Relaxed structures: Hg4ZnSe5

The amount of Ga in Hg4ZnSe5 was varied, by putting it in place of one Hg atom (site 1 of 4) in cells of 30 and 10 atoms. In each cell the atoms and the lattice relaxed.

Ga substituting for Hg (site 1 of 4) in Hg4ZnSe5 (R3m), 8.33% Ga, relaxed in PBEsol (VASP):
30
Lattice="6.3804 -3.6837 0.002 6.3848 3.6913 0.001 -2.1227 1.2255 17.4968" pbc="T T T"
Hg 4.251 0.008 0.089
Hg 8.504 0.006 0.09
Ga -0.002 0.001 0.188
Se 6.378 -1.368 1.027
Se 2.003 -1.157 1.025
Se 4.378 2.536 1.026
Zn 6.379 -1.267 3.512
Zn 2.098 -1.212 3.511
Zn 4.291 2.484 3.511
Se 2.155 1.244 4.131
Se 6.385 1.203 4.132
Se 4.231 -2.443 4.151
Hg 4.245 -2.451 6.844
Hg 2.145 1.237 6.811
Hg 6.386 1.215 6.812
Se 0.013 -0.007 7.76
Se 4.26 0.007 7.804
Se 8.508 -0.001 7.805
Hg 0.034 -0.019 10.402
Hg 4.255 0.041 10.453
Hg 8.477 -0.014 10.454
Se 6.353 -1.254 11.421
Se 2.152 -1.243 11.42
Se 4.267 2.5 11.42
Hg 6.359 -1.253 14.044
Hg 2.147 -1.24 14.044
Hg 4.269 2.495 14.043
Se 2.141 1.231 14.976
Se 6.389 1.222 14.977
Se 4.254 -2.456 15.241

Ga substituting for Hg (site 1 of 4) in Hg4ZnSe5 (R3m), 25% Ga, relaxed in PBEsol (VASP):
10
Lattice="-4.2659 0 0 2.1329 -3.6943 0 2.1329 1.2314 17.228" pbc="T T T"
Ga 0 0 0.187
Se -2.133 -1.231 0.879
Zn -2.133 -1.231 3.387
Se 0 -2.463 4
Hg 0 -2.463 6.687
Se 0 0 7.65
Hg 0 0 10.294
Se 2.133 -1.231 11.281
Hg 2.133 -1.231 13.901
Se 0 -2.463 14.953

Ga substituting for Hg (site 1 of 4) in Hg4ZnSe5 (R3m), 25% Ga, relaxed in r2SCAN (VASP):
10
Lattice="-4.2855 0 0 2.1428 -3.7114 0 2.1428 1.2371 17.4125" pbc="T T T"
Ga 0 0 0.187
Se -2.143 -1.237 0.89
Zn -2.143 -1.237 3.41
Se 0 -2.474 4.036
Hg 0 -2.474 6.753
Se 0 0 7.73
Hg 0 0 10.396
Se 2.143 -1.237 11.412
Hg 2.143 -1.237 14.042
Se 0 -2.474 15.147
